Crystal record: Sr2WO5 (C2)

Sr2WO5 was modelled from Ca2WO5 (C2) by replacing Ca by Sr.

Structure relaxed by r2SCAN in the program VASP. Also run on that structure: the hybrid HSE06 (Quantum ESPRESSO). Relaxed separately: PBEsol (VASP) and the machine-learned potential MACE-MPA-0.

Computing times, on virtual CPUs of a shared AMD EPYC server
Method | k-points | One run
r2SCAN (VASP) | 7×7×5 | not given
PBEsol (VASP) | 7×7×5 | not given
LAK (VASP) | 7×7×5 | not given
mBEEF (VASP) | 7×7×5 | not given
HSE06 (Quantum ESPRESSO) | 4×4×3 | 30 min on 16 CPUs
DD-PBE0 (VASP) | 4×4×3 | not given
HSE06+BSE (VASP) | 6×6×4 | not given
MACE-MPA-0 | n/a | under 1 s on 1 CPU
One run is the wall time to compute the 8-atom cell from scratch, at fixed geometry with those k-points, plus any analysis of its bands, orbitals and charges, which differs between methods. One run of DD-PBE0 (VASP) leaves out the run for its permittivity. The time of a method with +BSE in its name includes its semilocal bands and screening, but not the run whose gap it borrows.

The HSE06 k-mesh misses a band edge, which was reached by a step of 0.10 eV along the r2SCAN bands. Spin-orbit coupling is left out of the properties listed below, though the crystal holds W.

The crystal is monoclinic, C2 (No. 5), with a = 10.828 Å, b = 4.592 Å, c = 6.684 Å, β = 123.0°. Its sites are O 2a (0, 0.461, 0), 4c (0.0418, 0.973, 0.304), 4c (0.2041, 0.013, 0.119); Sr 4c (0.2021, 0.013, 0.738); W 2a (0, 0.070, 0). Sr has 6 O at 2.44 to 2.72 Å; W has 5 O at 1.79 to 1.92 Å.

Property | r2SCAN | HSE06 | PBEsol | MACE-MPA-0
Band gap (eV) | 4.04 | 4.82 | 3.63 | n/a
Formation energy (eV/atom) | −2.898 | n/a | −2.741 | n/a
Volume per atom (Å³) | 17.42 | n/a | 17.08 | 17.82
Mean static permittivity | n/a | n/a | 8.4 | n/a
Bulk modulus (GPa) | 63 | n/a | 63 | 56
Harmonic-mean electron mass (m_e) | 2.953 | n/a | 2.714 | n/a

In r2SCAN the gap is indirect; the valence edge is mainly O p; the conduction edge is mainly W d and O p. The hybrid DD-PBE0 in the program VASP disagrees on the band gap, giving 6.32 eV. Excitons were added by the Bethe-Salpeter equation (HSE06+BSE, in VASP), on PBEsol bands moved rigidly to the gap of HSE06. In tests, such excitons' binding energies lay up to 35% above those of published calculations. The ions are held still. In a polar crystal their screening weakens the real binding, at times severalfold if it is well under 1 eV. The equation's k-mesh and limited bands can put its refractive index 5% off, or 10% near the absorption edge. HSE06's gap is often 1 to 3 eV too narrow in a wide-gap crystal, and about 1 eV in a thin film, which puts the excitons too low by as much, and an index up to 15% too high. In HSE06+BSE, the lowest direct exciton's binding energy is 1.91 eV, the lowest bright exciton's energy is 3.51 eV and the mean refractive index at 589 nm is 1.98. The binding energy counts from the smallest direct gap, and that exciton is dark or weak.

A sample of this composition has been made, with a cell that fits Pna21 (Jantz et al., 2017).

At 0 K, PBEsol finds no imaginary vibration at the zone centre.